Crystal record: Tb2Ni2Sn (P4/mbm)

The starting structure is Materials Project mp-1078771.

VASP relaxed the atoms and the lattice in PBE, with PBE PAW potentials (Ni_pv, Sn_d, Tb_3), a 520 eV cutoff, Gaussian smearing of 0.1 eV and 4×4×7 k-points along the computed cell's own vectors. The spins are collinear and spin–orbit coupling is left out, so no moment has an orbital part. An atom's moment is the part within a sphere round it, so the atoms' moments needn't add up to the cell's.

Computing times, on virtual CPUs of a shared Intel Xeon server
Method | k-points | Work | Runs | Total CPU time
PBE (VASP) | 4×4×7 | 1 cell of 10 atoms, relaxed | 15 | 8.9 h
A total includes any relaxation, mostly from another method's geometry, and further runs for band edges, spin states, other properties or references, whose cells and meshes can differ.

The 4f electrons of Tb are frozen in the core, as in Tb³⁺, so no computed moment includes theirs. By Hund's rules the free ion has 9 μB, from spin and orbit together, and a crystal's field can lower that. The PBE formation energy is against the pure elements, each relaxed by the same method, and has no fitted corrections. In a test on known compounds, such values lay typically 0.05 eV per atom from measured enthalpies, and over 0.18 in one case of ten. It doesn't show whether the crystal is stable against other compounds.

Property | Method and value
Net spin moment of the 10-atom cell, without the 4f electrons of Tb | PBE gives 0.00 μB
Formation energy | PBE gives −0.590 eV/atom
Volume | PBE gives 20.05 Å³ per atom

In PBE the state given has no atom with a moment of 0.1 μB or more, and no gap or one of under 0.1 eV. Its spins started with sizes of 1.5 μB on Ni. The crystal was first relaxed from a start with parallel spins, and two other patterns of signs were then tried at that geometry. Both ended with much the same moments as the first. An order that wasn't tried may lie lower. The relaxation kept the symmetry of the atoms and their starting spins. Any distortions of under 0.02 Å were then averaged out.

The crystal is tetragonal, P4/mbm (No. 127), with a = 7.384 Å, c = 3.678 Å. These and the sites are of the conventional cell, and the computed one has 10 atoms.

Element | Site | Position | Spin moment in PBE, without the 4f electrons of Tb (μB)
Ni | 4g | 0.1193, 0.3807, 0 | 0.00
Sn | 2a | 0, 0, 0 | 0.00
Tb | 4h | 0.3247, 0.1753, 1/2 | 0.00

The measured lattice constant a is 7.326 Å (Heymann et al., 2014), while PBE gives 7.384 Å. The measured lattice constant c is 3.7171 Å (Heymann et al., 2014), while PBE gives 3.678 Å.